Relaxed structures: Cs2Cd2OSe2

In Cs2Cd2OSe2, a fraction x of the Cs atoms was replaced by Rb. Every composition used one cell of 14 atoms with 4 of these sites, and the atoms and the lattice relaxed.

Cs2Cd2OSe2 (P-1), relaxed in HSE06 (VASP):
{"group": "P-1", "cell": {"a": 4.391, "b": 7.087, "c": 7.841, "alpha": 101.83, "beta": 106.25, "gamma": 108.03}, "sites": [["Cd", "2i", 0.1069, 0.2829, 0.9308], ["Cs", "2i", 0.2499, 0.8011, 0.6986], ["O", "1a", 0, 0, 0], ["Se", "2i", 0.4424, 0.6392, 0.2457]]}

Cs2Cd2OSe2 (started in P-1), relaxed in PBEsol (VASP):
{"group": "C2/m", "cell": {"a": 13.323, "b": 4.33, "c": 8.171, "beta": 121.52}, "sites": [["Cd", "4i", 0.1782, 0, 0.0714], ["Cs", "4i", 0.0505, 0.5, 0.2997], ["O", "2a", 0, 0, 0], ["Se", "4i", 0.1932, 0, 0.747]]}

Cs2Cd2OSe2 (started in P-1), relaxed in r2SCAN (VASP):
{"group": "C2/m", "cell": {"a": 13.479, "b": 4.383, "c": 8.291, "beta": 121.4}, "sites": [["Cd", "4i", 0.1765, 0, 0.0704], ["Cs", "4i", 0.0507, 0.5, 0.3022], ["O", "2a", 0, 0, 0], ["Se", "4i", 0.1958, 0, 0.7515]]}

Cs3RbCd4O2Se4 (P1), relaxed in PBEsol (VASP):
14
Lattice="6.6392 -2.1581 0.0212 2.3914 2.1539 6.9101 0.0005 -8.6308 0.0045" pbc="T T T"
Cd 2.064 -8.639 0.509
Cd 2.07 -4.305 0.506
Se 2.994 -6.479 1.776
Se 3.006 -2.149 1.795
Cs 6.029 -8.63 2.1
Cs 6.035 -4.316 2.094
Cs 3.005 -4.322 4.833
Rb 2.951 -0.003 4.939
Se 6.041 -2.153 5.15
Se 6.029 -6.487 5.157
Cd 6.968 -4.321 6.419
Cd 6.969 -0.003 6.429
O 2.406 -2.112 6.864
O 2.403 2.102 6.868

Cs3RbCd4O2Se4 (P1), relaxed in r2SCAN (VASP):
14
Lattice="6.7131 -2.184 0.0267 2.4238 2.1812 7.0141 0.0008 -8.7337 0.0025" pbc="T T T"
Cd 2.07 -8.744 0.511
Cd 2.075 -4.356 0.505
Se 3.01 -6.556 1.772
Se 3.025 -2.176 1.795
Cs 6.094 -4.369 2.146
Cs 6.083 -8.733 2.155
Cs 3.053 -4.372 4.889
Rb 3.002 0 5.006
Se 6.115 -6.564 5.267
Se 6.131 -2.176 5.257
Cd 7.069 -4.369 6.522
Cd 7.071 -0.002 6.534
O 2.439 -2.131 6.961
O 2.436 2.124 6.969

CsRbCd2OSe2 (P-1), relaxed in PBEsol (VASP):
{"group": "P-1", "cell": {"a": 6.957, "b": 7.561, "c": 8.602, "alpha": 106.47, "beta": 108.0, "gamma": 102.65}, "sites": [["Cd", "2i", 0.2841, 0.9257, 0.8014], ["Cd", "2i", 0.2852, 0.927, 0.3042], ["Cs", "2i", 0.2025, 0.3018, 0.1257], ["O", "2i", 0.0008, 0.001, 0.2619], ["Rb", "2i", 0.1885, 0.2882, 0.6192], ["Se", "2i", 0.3568, 0.737, 0.5235], ["Se", "2i", 0.3578, 0.7408, 0.025]]}

CsRbCd2OSe2 (P-1), relaxed in r2SCAN (VASP):
{"group": "P-1", "cell": {"a": 7.03, "b": 7.662, "c": 8.702, "alpha": 106.42, "beta": 108.03, "gamma": 102.8}, "sites": [["Cd", "2i", 0.2813, 0.9258, 0.8003], ["Cd", "2i", 0.2827, 0.9278, 0.3042], ["Cs", "2i", 0.2061, 0.3043, 0.1268], ["O", "2i", 0.0007, 0.0009, 0.2628], ["Rb", "2i", 0.1914, 0.2898, 0.6203], ["Se", "2i", 0.3549, 0.74, 0.5237], ["Se", "2i", 0.3565, 0.745, 0.0259]]}

CsRb3Cd4O2Se4 (P1), relaxed in PBEsol (VASP):
14
Lattice="6.5938 -2.1401 0.0555 2.4112 2.1366 6.7692 0.001 -8.5574 0.0031" pbc="T T T"
Cd 2.059 -8.559 0.521
Cd 2.06 -4.278 0.529
Se 2.982 -6.428 1.831
Se 2.993 -2.129 1.829
Rb 6.039 -8.56 2.009
Cs 5.984 -4.278 2.086
Rb 2.974 -4.282 4.806
Rb 2.979 -0.002 4.805
Se 6.013 -6.433 5.002
Se 6.028 -2.133 5.024
Cd 6.947 -4.295 6.302
Cd 6.952 0.008 6.307
O 2.427 -6.371 6.726
O 2.423 -2.19 6.731
